Relaxed structures: In2GaTeSe2

One point defect at a time was put into a sheet of In2GaTeSe2: Ga vacancy (next to 1 In and 3 Te); Ga vacancy (next to 1 In, 2 Se and 1 Te); In vacancy (site 1 of 4). The perfect cell has 36 atoms. Its lattice was held, and the atoms relaxed.

A sheet of In2GaTeSe2, relaxed in r2SCAN:
36
Lattice="9.1848 7.9551 0 -11.4824 3.9749 0 0 0 18.5354" pbc="T T F"
Se -1.576 1.759 6.565
Se -9.147 4.425 6.598
Se 1.569 4.426 6.598
Se -2.342 5.735 6.565
Se 0.803 8.403 6.598
Se -3.108 9.712 6.565
Se -5.342 3.095 6.756
Se -6.107 7.072 6.756
Se 4.609 7.074 6.756
In 0.001 0 7.758
In -0.765 3.977 7.758
In -1.531 7.953 7.758
In 3.035 2.647 7.919
In 2.269 6.623 7.919
In 1.503 10.6 7.919
In -3.788 1.333 7.99
In -4.554 5.309 7.99
In -5.32 9.286 7.99
Ga 3.016 2.643 10.546
In -11.441 3.983 10.534
In -0.724 3.985 10.534
Ga 2.25 6.62 10.546
In -1.49 7.961 10.534
Ga 1.484 10.596 10.546
Ga -3.796 1.331 10.621
Ga -4.562 5.308 10.621
Ga -5.328 9.284 10.621
Se -9.074 4.439 11.659
Se 1.642 4.44 11.659
Se 0.876 8.417 11.659
Te -5.408 3.083 11.824
Te -6.174 7.059 11.824
Te 4.542 7.061 11.824
Te -1.576 1.759 12.035
Te -2.342 5.735 12.035
Te -3.108 9.712 12.035

A sheet of In2GaTeSe2, relaxed in PBEsol:
36
Lattice="9.0934 7.8793 0 -11.3693 3.9385 0 0 0 18.5354" pbc="T T F"
Se -1.562 1.742 6.556
Se -9.054 4.384 6.589
Se 1.556 4.385 6.589
Se -2.321 5.681 6.556
Se 0.798 8.324 6.589
Se -3.079 9.62 6.556
Se -5.29 3.066 6.745
Se -6.049 7.006 6.745
Se 4.562 7.007 6.745
In -11.367 3.939 7.768
In -0.756 3.94 7.768
In -1.515 7.879 7.768
In 3.002 2.621 7.932
In 2.243 6.56 7.932
In 1.484 10.499 7.932
In -3.75 1.321 7.997
In -4.508 5.26 7.997
In -5.267 9.199 7.997
Ga 2.981 2.617 10.543
In -11.328 3.947 10.525
In -0.717 3.947 10.525
Ga 2.222 6.556 10.543
In -1.476 7.887 10.525
Ga 1.464 10.495 10.543
Ga -3.756 1.319 10.609
Ga -4.514 5.259 10.609
Ga -5.273 9.198 10.609
Se -8.986 4.398 11.677
Se 1.625 4.398 11.677
Se 0.866 8.338 11.677
Te -5.353 3.054 11.828
Te -6.112 6.994 11.828
Te 4.499 6.994 11.828
Te -1.56 1.742 12.038
Te -2.319 5.681 12.038
Te -3.078 9.621 12.038

A neutral Ga vacancy (next to 1 In and 3 Te) in a sheet of In2GaTeSe2, 36-atom cell, spin-polarized, relaxed in r2SCAN:
35
Lattice="9.1848 7.9551 0 -11.4824 3.9749 0 0 0 18.5354" pbc="T T F"
Se -1.572 1.794 6.545
Se -9.21 4.413 6.522
Se -3.09 9.681 6.545
Se 1.415 4.458 6.591
Se 4.514 7.056 6.602
Se 0.671 8.316 6.591
Se -5.391 3.179 6.918
Se -6.122 6.976 6.918
Se -2.666 5.673 7.207
In 9.151 7.949 7.732
In 2.911 2.659 7.835
In 1.393 10.542 7.835
In -0.813 3.921 7.938
In 6.116 5.365 7.879
In 2.234 6.616 7.903
In -1.596 7.987 7.938
In 5.374 9.22 7.879
In -4.913 5.24 8.656
Ga -7.659 2.653 10.458
In -11.374 3.996 10.519
Ga 6.217 5.416 10.497
Ga -8.423 6.622 10.458
Ga 2.311 6.631 10.543
Ga 5.487 9.21 10.497
In -0.638 3.993 10.699
In -1.406 7.985 10.699
Te -5.159 3.378 11.142
Te -5.833 6.878 11.142
Se -8.984 4.456 11.616
Se 1.803 4.433 11.699
Se 1.023 8.483 11.699
Te 4.585 7.069 11.821
Te -1.573 1.705 12.053
Te -3.124 9.763 12.053
Te -2.244 5.754 12.15

A neutral Ga vacancy (next to 1 In and 3 Te) in a sheet of In2GaTeSe2, 36-atom cell, spin-polarized, relaxed in PBEsol:
35
Lattice="9.0934 7.8793 0 -11.3693 3.9385 0 0 0 18.5354" pbc="T T F"
Se -1.559 1.779 6.529
Se -9.112 4.373 6.51
Se -3.063 9.587 6.529
Se 1.413 4.418 6.567
Se 4.466 6.988 6.606
Se 0.677 8.241 6.567
Se -5.331 3.175 6.936
Se -6.046 6.891 6.936
Se -2.646 5.618 7.205
In 9.06 7.873 7.726
In 2.875 2.633 7.854
In -0.788 3.882 7.936
In 6.057 5.307 7.884
In 2.201 6.552 7.917
In -1.565 7.921 7.936
In 5.319 9.14 7.884
In 1.372 10.441 7.854
In -4.842 5.195 8.706
Ga 3.023 2.625 10.462
In -11.25 3.961 10.494
Ga 6.166 5.371 10.488
Ga 2.27 6.565 10.542
Ga 5.443 9.121 10.488
Ga 1.506 10.503 10.462
In -0.622 3.961 10.677
In -1.382 7.909 10.677
Te -5.104 3.376 11.156
Te -5.761 6.787 11.156
Se -8.902 4.414 11.643
Se 1.782 4.395 11.73
Se 1.011 8.399 11.73
Te 4.536 7.002 11.828
Te -2.33 5.679 12.044
Te -1.559 1.686 12.06
Te -3.097 9.674 12.06

A neutral Ga vacancy (next to 1 In, 2 Se and 1 Te) in a sheet of In2GaTeSe2, 36-atom cell, spin-polarized, relaxed in r2SCAN:
35
Lattice="9.1848 7.9551 0 -11.4824 3.9749 0 0 0 18.5354" pbc="T T F"
Se -2.13 5.705 6.525
Se -2.922 9.818 6.525
Se -1.451 1.783 6.646
Se -5.912 7.11 6.564
Se 0.876 8.417 6.569
Se -5.312 3.029 6.706
Se 4.611 7.147 6.706
Se 1.76 4.366 6.95
Se -8.992 4.551 6.95
In -1.444 7.97 7.727
In -4.417 5.271 7.783
In -5.207 9.372 7.783
In -11.416 4.015 7.936
In -0.689 3.964 7.936
In -3.709 1.348 7.995
In 2.334 6.732 8.035
In 1.604 10.523 8.035
In -8.008 6.706 8.101
Ga -4.739 5.261 10.391
Ga 5.973 5.287 10.391
In -1.535 7.953 10.506
Ga -3.777 1.335 10.629
Ga 2.12 6.672 10.648
Ga 1.383 10.499 10.648
In -0.741 4.047 10.709
In -2.248 11.874 10.709
Te -6.903 6.919 10.782
Te -5.441 3.089 11.772
Se -9.116 4.176 11.799
Se 1.506 4.669 11.799
Te 4.515 7.043 11.772
Se 0.751 8.393 11.78
Te -2.655 5.797 11.96
Te -3.376 9.538 11.96
Te -1.61 1.752 12.125

A neutral Ga vacancy (next to 1 In, 2 Se and 1 Te) in a sheet of In2GaTeSe2, 36-atom cell, spin-polarized, relaxed in PBEsol:
35
Lattice="9.0934 7.8793 0 -11.3693 3.9385 0 0 0 18.5354" pbc="T T F"
Se -2.116 5.65 6.518
Se 0.871 8.338 6.547
Se -2.9 9.725 6.518
Se -1.429 1.767 6.638
Se -5.873 7.04 6.569
Se -5.261 3 6.695
Se 4.564 7.079 6.695
Se 1.737 4.328 6.944
Se -8.907 4.505 6.944
In -1.428 7.896 7.728
In -4.38 5.224 7.8
In -5.161 9.28 7.8
In -3.666 1.337 7.994
In -0.69 3.933 7.952
In -11.308 3.97 7.952
In 2.308 6.677 8.041
In 1.588 10.415 8.041
In -7.946 6.64 8.127
Ga -4.712 5.229 10.391
Ga 5.902 5.214 10.391
In -1.504 7.881 10.488
Ga -3.724 1.326 10.608
Ga 2.108 6.619 10.638
Ga 1.381 10.394 10.638
In -0.731 4.016 10.706
In -2.222 11.757 10.706
Te -6.904 6.841 10.801
Te -5.373 3.058 11.779
Se -8.997 4.177 11.782
Se 1.533 4.599 11.782
Te 4.482 6.984 11.779
Se 0.744 8.314 11.806
Te -2.636 5.757 11.963
Te -3.343 9.433 11.963
Te -1.59 1.736 12.128

A neutral In vacancy (site 1 of 4) in a sheet of In2GaTeSe2, 36-atom cell, spin-polarized, relaxed in r2SCAN:
35
Lattice="9.1848 7.9551 0 -11.4824 3.9749 0 0 0 18.5354" pbc="T T F"
Se -1.575 1.748 6.55
Se -9.153 4.424 6.593
Se 1.594 4.422 6.586
Se -2.411 5.722 6.555
Se 0.825 8.416 6.586
Se -3.111 9.722 6.55
Se 4.615 7.075 6.757
Se -5.287 3.27 6.901
Se -5.992 6.93 6.901
In -0.812 4.034 7.638
In -1.553 7.883 7.638
In 0 0 7.739
In -3.831 1.399 7.922
In -7.609 2.672 7.856
In -8.37 6.624 7.856
In 2.272 6.624 7.885
In -5.335 9.208 7.922
In -0.706 3.921 10.424
In -1.497 8.027 10.424
Ga 2.933 2.609 10.484
In -11.448 3.982 10.517
Ga 2.239 6.617 10.509
Ga 1.394 10.597 10.484
Ga 6.2 5.383 10.555
Ga 5.458 9.234 10.555
Ga -4.615 5.297 11.456
Se 1.619 4.44 11.637
Se 0.854 8.409 11.637
Se -9.09 4.436 11.678
Te 4.533 7.059 11.812
Te -5.46 2.932 11.851
Te -6.278 7.179 11.851
Te -1.568 1.767 12.036
Te -3.097 9.707 12.036
Te -2.185 5.765 12.065

A neutral In vacancy (site 1 of 4) in a sheet of In2GaTeSe2, 36-atom cell, spin-polarized, relaxed in PBEsol:
35
Lattice="9.0934 7.8793 0 -11.3693 3.9385 0 0 0 18.5354" pbc="T T F"
Se -1.547 1.709 6.526
Se -2.355 5.674 6.463
Se -3.077 9.656 6.526
Se -9.021 4.391 6.587
Se 1.632 4.374 6.556
Se 0.864 8.363 6.556
Se 4.557 7.006 6.748
Se -5.135 3.441 7.299
Se -5.766 6.715 7.299
In -0.784 4.002 7.583
In -1.518 7.811 7.583
In -11.335 3.945 7.756
In -3.772 1.367 7.922
In -7.516 2.649 7.888
In -8.27 6.567 7.888
In 2.234 6.558 7.902
In -5.27 9.148 7.922
In -0.715 3.874 10.348
In -1.501 7.955 10.348
Ga 2.852 2.593 10.496
In -11.333 3.946 10.516
Ga 2.175 6.547 10.519
Ga 1.335 10.469 10.496
Ga 6.121 5.343 10.551
Ga 5.392 9.131 10.551
Ga -4.656 5.231 11.188
Se -9.014 4.392 11.72
Se 1.542 4.406 11.657
Se 0.792 8.3 11.657
Te -5.432 2.885 11.819
Te 4.457 6.986 11.819
Te -6.248 7.121 11.819
Te -2.247 5.695 11.908
Te -1.555 1.767 12.018
Te -3.064 9.599 12.018
